Relaxed structures: Ag2GeS3

In Ag2GeS3, one Ge atom in 6 was replaced by Ga, Sn or Bi. All runs used one cell of 36 atoms, in which the atoms and the lattice relaxed.

Ga substituting for Ge in Ag2GeS3 (Cmc21), 1 in 6, relaxed in r2SCAN:
36
Lattice="5.8549 -3.5034 -6.4807 -5.8549 -3.5034 -6.4807 0 7.0474 -6.5023" pbc="T T T"
S -1.892 1.382 -16.966
S 1.892 1.382 -16.966
S 0 -4.464 -14.049
S 0 2.552 -14.038
S -1.85 -1.339 -13.709
S 1.85 -1.339 -13.709
S -4.012 2.178 -13.712
S 4.012 2.178 -13.712
Ge 0 -2.356 -13.12
Ag -1.8 1.06 -12.949
Ag 1.8 1.06 -12.949
S 0 -2.496 -10.843
S 0 4.528 -10.823
S -4.004 -2.121 -10.451
S 4.004 -2.121 -10.451
S -1.851 1.393 -10.45
S 1.851 1.393 -10.45
Ga 0 -4.638 -9.926
Ge 0 2.426 -9.937
Ag -1.764 -1.012 -9.717
Ag 1.764 -1.012 -9.717
Ag -4.082 2.54 -9.7
Ag 4.082 2.54 -9.7
S 0 2.546 -7.58
S -1.834 -1.363 -7.226
S 1.834 -1.363 -7.226
Ge 0 -2.427 -6.673
Ge 0 4.648 -6.687
Ag -1.8 1.029 -6.464
Ag 1.8 1.029 -6.464
Ag -4.049 -2.468 -6.444
Ag 4.049 -2.468 -6.444
S 0 4.51 -4.339
Ge 0 2.409 -3.426
Ag -1.834 -1.014 -3.222
Ag 1.834 -1.014 -3.222

Ga substituting for Ge in Ag2GeS3 (Cmc21), 1 in 6, relaxed in PBEsol:
36
Lattice="5.7874 -3.4349 -6.4569 -5.7874 -3.4349 -6.4569 0 6.9079 -6.4776" pbc="T T T"
S -1.894 1.302 -16.917
S 1.894 1.302 -16.917
S 0 -4.408 -13.98
S 0 2.476 -13.986
S -1.856 -1.257 -13.669
S 1.856 -1.257 -13.669
S -3.934 2.189 -13.679
S 3.934 2.189 -13.679
Ge 0 -2.283 -13.069
Ag -1.79 1.098 -12.886
Ag 1.79 1.098 -12.886
S 0 -2.422 -10.782
S 0 4.461 -10.778
S -3.929 -2.141 -10.428
S 3.929 -2.141 -10.428
S -1.863 1.309 -10.428
S 1.863 1.309 -10.428
Ga 0 -4.576 -9.897
Ge 0 2.343 -9.906
Ag -1.768 -1.048 -9.666
Ag 1.768 -1.048 -9.666
Ag -4.028 2.425 -9.653
Ag 4.028 2.425 -9.653
S 0 2.467 -7.541
S -1.843 -1.277 -7.214
S 1.843 -1.277 -7.214
Ge 0 -2.348 -6.656
Ge 0 4.587 -6.664
Ag -3.992 -2.361 -6.416
Ag 3.992 -2.361 -6.416
Ag -1.784 1.074 -6.429
Ag 1.784 1.074 -6.429
S 0 4.449 -4.309
Ge 0 2.331 -3.414
Ag -1.805 -1.058 -3.198
Ag 1.805 -1.058 -3.198

Ga substituting for Ge in Ag2GeS3 (Cmc21), 1 in 6, relaxed in HSE06:
36
Lattice="5.9416 -3.5123 -6.4711 -5.9416 -3.5123 -6.4711 0 7.0594 -6.4894" pbc="T T T"
S -1.898 1.387 -16.929
S 1.898 1.387 -16.929
S 0 -4.471 -14.021
S 0 2.559 -13.997
S -1.85 -1.351 -13.688
S 1.85 -1.351 -13.688
S -4.099 2.166 -13.675
S 4.099 2.166 -13.675
Ge 0 -2.363 -13.104
Ag -1.852 1.071 -12.94
Ag 1.852 1.071 -12.94
S 0 -2.503 -10.83
S 0 4.536 -10.796
S -4.09 -2.119 -10.426
S 4.09 -2.119 -10.426
S -1.846 1.403 -10.426
S 1.846 1.403 -10.426
Ga 0 -4.648 -9.902
Ge 0 2.438 -9.914
Ag -1.814 -1.032 -9.722
Ag 1.814 -1.032 -9.722
Ag -4.093 2.53 -9.704
Ag 4.093 2.53 -9.704
S 0 2.555 -7.562
S -1.833 -1.376 -7.212
S 1.833 -1.376 -7.212
Ge 0 -2.431 -6.655
Ge 0 4.649 -6.663
Ag -1.864 1.038 -6.466
Ag 1.864 1.038 -6.466
Ag -4.06 -2.469 -6.438
Ag 4.06 -2.469 -6.438
S 0 4.509 -4.322
Ge 0 2.41 -3.411
Ag -1.896 -1.029 -3.222
Ag 1.896 -1.029 -3.222

Sn substituting for Ge in Ag2GeS3 (Cmc21), 1 in 6, relaxed in r2SCAN:
36
Lattice="5.9514 -3.5097 -6.4887 -5.9514 -3.5097 -6.4887 0 7.0624 -6.5116" pbc="T T T"
S -2.01 1.345 -17.014
S 2.01 1.345 -17.014
S 0 -4.464 -14.067
S 0 2.535 -13.911
S -1.863 -1.335 -13.757
S 1.863 -1.335 -13.757
S -4.105 2.182 -13.703
S 4.105 2.182 -13.703
Ge 0 -2.325 -13.203
Ag -1.919 1.048 -12.952
Ag 1.919 1.048 -12.952
S 0 -2.373 -10.878
S 0 4.535 -10.797
S -4.102 -2.119 -10.471
S 4.102 -2.119 -10.471
S -1.844 1.38 -10.447
S 1.844 1.38 -10.447
Sn 0 -4.641 -9.904
Ge 0 2.411 -9.923
Ag -4.091 2.458 -9.779
Ag 4.091 2.458 -9.779
Ag -1.887 -1.032 -9.709
Ag 1.887 -1.032 -9.709
S 0 2.542 -7.569
S -1.838 -1.365 -7.207
S 1.838 -1.365 -7.207
Ge 0 4.658 -6.692
Ge 0 -2.387 -6.62
Ag -4.103 -2.428 -6.537
Ag 4.103 -2.428 -6.537
Ag -1.872 1.069 -6.505
Ag 1.872 1.069 -6.505
S 0 4.526 -4.338
Ge 0 2.417 -3.443
Ag -1.802 -1.004 -3.206
Ag 1.802 -1.004 -3.206

Sn substituting for Ge in Ag2GeS3 (Cmc21), 1 in 6, relaxed in PBEsol:
36
Lattice="5.8751 -3.4437 -6.4678 -5.8751 -3.4437 -6.4678 0 6.9217 -6.4863" pbc="T T T"
S -2.014 1.255 -16.972
S 2.014 1.255 -16.972
S 0 -4.415 -14.004
S 0 2.454 -13.855
S -1.871 -1.258 -13.717
S 1.871 -1.258 -13.717
S -4.023 2.193 -13.674
S 4.023 2.193 -13.674
Ge 0 -2.259 -13.158
Ag -1.897 1.087 -12.899
Ag 1.897 1.087 -12.899
S 0 -2.296 -10.826
S 0 4.467 -10.757
S -4.022 -2.144 -10.452
S 4.022 -2.144 -10.452
S -1.854 1.292 -10.429
S 1.854 1.292 -10.429
Sn 0 -4.581 -9.88
Ge 0 2.328 -9.894
Ag -1.876 -1.077 -9.672
Ag 1.876 -1.077 -9.672
Ag -4.034 2.351 -9.719
Ag 4.034 2.351 -9.719
S 0 2.459 -7.532
S -1.847 -1.28 -7.206
S 1.847 -1.28 -7.206
Ge 0 4.593 -6.668
Ge 0 -2.311 -6.612
Ag -4.04 -2.326 -6.494
Ag 4.04 -2.326 -6.494
Ag -1.848 1.105 -6.467
Ag 1.848 1.105 -6.467
S 0 4.466 -4.307
Ge 0 2.339 -3.429
Ag -1.782 -1.052 -3.186
Ag 1.782 -1.052 -3.186

Sn substituting for Ge in Ag2GeS3 (Cmc21), 1 in 6, relaxed in HSE06:
36
Lattice="6.0157 -3.5315 -6.487 -6.0157 -3.5315 -6.487 0 7.0911 -6.5016" pbc="T T T"
S -2 1.345 -16.994
S 2 1.345 -16.994
S 0 -4.484 -14.058
S 0 2.556 -13.908
S -1.86 -1.359 -13.739
S 1.86 -1.359 -13.739
S -4.171 2.169 -13.687
S 4.171 2.169 -13.687
Ge 0 -2.352 -13.195
Ag -1.953 1.051 -12.952
Ag 1.953 1.051 -12.952
S 0 -2.411 -10.874
S 0 4.542 -10.787
S -4.169 -2.129 -10.448
S 4.169 -2.129 -10.448
S -1.841 1.391 -10.433
S 1.841 1.391 -10.433
Sn 0 -4.667 -9.902
Ge 0 2.424 -9.91
Ag -4.108 2.455 -9.778
Ag 4.108 2.455 -9.778
Ag -1.922 -1.044 -9.717
Ag 1.922 -1.044 -9.717
S 0 2.561 -7.563
S -1.835 -1.381 -7.196
S 1.835 -1.381 -7.196
Ge 0 4.67 -6.681
Ge 0 -2.405 -6.617
Ag -4.113 -2.45 -6.543
Ag 4.113 -2.45 -6.543
Ag -1.915 1.073 -6.497
Ag 1.915 1.073 -6.497
S 0 4.532 -4.332
Ge 0 2.43 -3.431
Ag -1.857 -1.027 -3.221
Ag 1.857 -1.027 -3.221

Bi substituting for Ge in Ag2GeS3 (Cmc21), 1 in 6, relaxed in r2SCAN:
36
Lattice="5.8796 -3.3293 -6.5979 -5.8796 -3.3293 -6.5979 0 7.0988 -6.8325" pbc="T T T"
S 0 -4.032 -14.546
S -1.906 -0.976 -14.304
S 1.906 -0.976 -14.304
S -4.053 2.441 -14.143
S 4.053 2.441 -14.143
S 0 2.525 -13.928
Ge 0 -1.863 -13.687
Ag -2.068 1.239 -13.119
Ag 2.068 1.239 -13.119
S 0 -1.855 -11.477
S 0 4.702 -11.061
S -1.92 -5.373 -10.825
S 1.92 -5.373 -10.825
S -4.015 -1.918 -10.802
S 4.015 -1.918 -10.802
S -1.864 1.514 -10.644
S 1.864 1.514 -10.644
Ge 0 2.565 -10.2
Ag -4.095 2.778 -10.158
Ag 4.095 2.778 -10.158
Bi 0 -4.027 -9.865
Ag -1.781 -0.893 -9.824
Ag 1.781 -0.893 -9.824
S 0 2.6 -7.834
S -1.79 -1.37 -7.36
S 1.79 -1.37 -7.36
Ge 0 4.705 -6.991
Ag -4.193 -2.174 -6.72
Ag 4.193 -2.174 -6.72
Ag -1.939 1.089 -6.739
Ag 1.939 1.089 -6.739
Ge 0 -2.426 -6.57
S 0 4.546 -4.639
Ge 0 2.437 -3.692
Ag -1.921 -0.92 -3.21
Ag 1.921 -0.92 -3.21

Bi substituting for Ge in Ag2GeS3 (Cmc21), 1 in 6, relaxed in PBEsol:
36
Lattice="5.823 -3.2852 -6.5556 -5.823 -3.2852 -6.5556 0 6.9557 -6.7638" pbc="T T T"
S 0 -4.04 -14.397
S -1.92 -0.957 -14.183
S 1.92 -0.957 -14.183
S -3.986 2.411 -14.055
S 3.986 2.411 -14.055
S 0 2.443 -13.806
Ge 0 -1.85 -13.572
Ag -2.051 1.234 -13.026
Ag 2.051 1.234 -13.026
S 0 -1.8 -11.353
S 0 4.624 -10.967
S -1.915 -5.353 -10.76
S 1.915 -5.353 -10.76
S -3.955 -1.968 -10.727
S 3.955 -1.968 -10.727
S -1.881 1.418 -10.58
S 1.881 1.418 -10.58
Ge 0 2.465 -10.135
Ag -4.056 2.645 -10.054
Ag 4.056 2.645 -10.054
Bi 0 -3.989 -9.789
Ag -1.798 -0.958 -9.783
Ag 1.798 -0.958 -9.783
S 0 2.504 -7.757
S -1.798 -1.281 -7.344
S 1.798 -1.281 -7.344
Ge 0 4.63 -6.929
Ag -4.101 -2.117 -6.655
Ag 4.101 -2.117 -6.655
Ag -1.888 1.127 -6.665
Ag 1.888 1.127 -6.665
Ge 0 -2.346 -6.548
S 0 4.482 -4.568
Ge 0 2.356 -3.635
Ag -1.906 -0.986 -3.199
Ag 1.906 -0.986 -3.199
